Relaxed structures: AuIn2Sn2Sb

Biaxial strain was applied to AuIn2Sn2Sb in the (0001) plane. Positive strain is tensile. The atoms and the rest of the lattice relaxed, so that the only stress is the imposed one.

AuIn2Sn2Sb (R3m), unstable to distortion according to a learned potential, relaxed in PBEsol (VASP):
{"group": "R3m", "cell": {"a": 4.486, "c": 27.829}, "sites": [["Au", "3a", 0, 0, 0.5012], ["In", "3a", 0, 0, 0.1258], ["In", "3a", 0, 0, 0.6079], ["Sb", "3a", 0, 0, 0.9973], ["Sn", "3a", 0, 0, 0.3947], ["Sn", "3a", 0, 0, 0.8731]]}

AuIn2Sn2Sb (R3m), unstable to distortion according to a learned potential, relaxed in rev-vdW-DF2 (CP2K):
{"group": "R3m", "cell": {"a": 4.607, "c": 28.525}, "sites": [["Au", "3a", 0, 0, 0.4997], ["In", "3a", 0, 0, 0.1279], ["In", "3a", 0, 0, 0.6075], ["Sb", "3a", 0, 0, 0.9994], ["Sn", "3a", 0, 0, 0.3929], ["Sn", "3a", 0, 0, 0.8725]]}

AuIn2Sn2Sb (R3m), -1.2% biaxial strain in the (0001) plane, relaxed in r2SCAN (VASP):
{"group": "R3m", "cell": {"a": 4.467, "c": 28.424}, "sites": [["Au", "3a", 0, 0, 0.503], ["In", "3a", 0, 0, 0.1245], ["In", "3a", 0, 0, 0.6084], ["Sb", "3a", 0, 0, 0.9935], ["Sn", "3a", 0, 0, 0.3974], ["Sn", "3a", 0, 0, 0.8731]]}

AuIn2Sn2Sb (R3m), -1.2% biaxial strain in the (0001) plane, relaxed in PBEsol (VASP):
{"group": "R3m", "cell": {"a": 4.432, "c": 28.168}, "sites": [["Au", "3a", 0, 0, 0.5011], ["In", "3a", 0, 0, 0.1253], ["In", "3a", 0, 0, 0.6076], ["Sb", "3a", 0, 0, 0.9975], ["Sn", "3a", 0, 0, 0.3947], ["Sn", "3a", 0, 0, 0.8738]]}

AuIn2Sn2Sb (R3m), -1.2% biaxial strain in the (0001) plane, relaxed in rev-vdW-DF2 (CP2K):
{"group": "R3m", "cell": {"a": 4.552, "c": 28.94}, "sites": [["Au", "3a", 0, 0, 0.5003], ["In", "3a", 0, 0, 0.3927], ["In", "3a", 0, 0, 0.8727], ["Sb", "3a", 0, 0, 0.0004], ["Sn", "3a", 0, 0, 0.1269], ["Sn", "3a", 0, 0, 0.607]]}

AuIn2Sn2Sb (R3m), +1.2% biaxial strain in the (0001) plane, relaxed in r2SCAN (VASP):
{"group": "R3m", "cell": {"a": 4.576, "c": 27.905}, "sites": [["Au", "3a", 0, 0, 0.5044], ["In", "3a", 0, 0, 0.1246], ["In", "3a", 0, 0, 0.6094], ["Sb", "3a", 0, 0, 0.9907], ["Sn", "3a", 0, 0, 0.3994], ["Sn", "3a", 0, 0, 0.8714]]}

AuIn2Sn2Sb (R3m), +1.2% biaxial strain in the (0001) plane, relaxed in PBEsol (VASP):
{"group": "R3m", "cell": {"a": 4.539, "c": 27.452}, "sites": [["Au", "3a", 0, 0, 0.4988], ["In", "3a", 0, 0, 0.3917], ["In", "3a", 0, 0, 0.8736], ["Sb", "3a", 0, 0, 0.0028], ["Sn", "3a", 0, 0, 0.1275], ["Sn", "3a", 0, 0, 0.6056]]}

AuIn2Sn2Sb (R3m), +1.2% biaxial strain in the (0001) plane, relaxed in rev-vdW-DF2 (CP2K):
{"group": "R3m", "cell": {"a": 4.662, "c": 28.119}, "sites": [["Au", "3a", 0, 0, 0.4997], ["In", "3a", 0, 0, 0.1287], ["In", "3a", 0, 0, 0.6077], ["Sb", "3a", 0, 0, 0.9995], ["Sn", "3a", 0, 0, 0.3927], ["Sn", "3a", 0, 0, 0.8719]]}

AuIn2Sn2Sb (R3m), +2.4% biaxial strain in the (0001) plane, relaxed in r2SCAN (VASP) (doubtful):
{"group": "R3m", "cell": {"a": 4.63, "c": 27.445}, "sites": [["Au", "3a", 0, 0, 0.4959], ["In", "3a", 0, 0, 0.3902], ["In", "3a", 0, 0, 0.8748], ["Sb", "3a", 0, 0, 0.0081], ["Sn", "3a", 0, 0, 0.1292], ["Sn", "3a", 0, 0, 0.6017]]}

AuIn2Sn2Sb (R3m), +2.4% biaxial strain in the (0001) plane, relaxed in PBEsol (VASP):
{"group": "R3m", "cell": {"a": 4.593, "c": 27.042}, "sites": [["Au", "3a", 0, 0, 0.499], ["In", "3a", 0, 0, 0.3915], ["In", "3a", 0, 0, 0.8729], ["Sb", "3a", 0, 0, 0.0025], ["Sn", "3a", 0, 0, 0.1281], ["Sn", "3a", 0, 0, 0.606]]}

AuIn2Sn2Sb (R3m), +2.4% biaxial strain in the (0001) plane, relaxed in rev-vdW-DF2 (CP2K):
{"group": "R3m", "cell": {"a": 4.718, "c": 27.678}, "sites": [["Au", "3a", 0, 0, 0.5005], ["In", "3a", 0, 0, 0.392], ["In", "3a", 0, 0, 0.8706], ["Sb", "3a", 0, 0, 0.0003], ["Sn", "3a", 0, 0, 0.1288], ["Sn", "3a", 0, 0, 0.6079]]}

AuIn2Sn2Sb (R3m), +2.4% biaxial strain in the (0001) plane, other dimensions held, relaxed in r2SCAN (VASP):
{"group": "R3m", "cell": {"a": 4.63, "c": 28.185}, "sites": [["Au", "3a", 0, 0, 0.4938], ["In", "3a", 0, 0, 0.3905], ["In", "3a", 0, 0, 0.8756], ["Sb", "3a", 0, 0, 0.0139], ["Sn", "3a", 0, 0, 0.1296], ["Sn", "3a", 0, 0, 0.5967]]}

AuIn2Sn2Sb (R3m), +2.4% biaxial strain in the (0001) plane, other dimensions held, relaxed in PBEsol (VASP):
{"group": "R3m", "cell": {"a": 4.593, "c": 27.833}, "sites": [["Au", "3a", 0, 0, 0.4993], ["In", "3a", 0, 0, 0.392], ["In", "3a", 0, 0, 0.8725], ["Sb", "3a", 0, 0, 0.0019], ["Sn", "3a", 0, 0, 0.1282], ["Sn", "3a", 0, 0, 0.6061]]}

AuIn2Sn2Sb (R3m), +2.4% biaxial strain in the (0001) plane, other dimensions held, relaxed in rev-vdW-DF2 (CP2K):
{"group": "R3m", "cell": {"a": 4.718, "c": 28.532}, "sites": [["Au", "3a", 0, 0, 0.5015], ["In", "3a", 0, 0, 0.3929], ["In", "3a", 0, 0, 0.8699], ["Sb", "3a", 0, 0, 0.9982], ["Sn", "3a", 0, 0, 0.129], ["Sn", "3a", 0, 0, 0.6084]]}
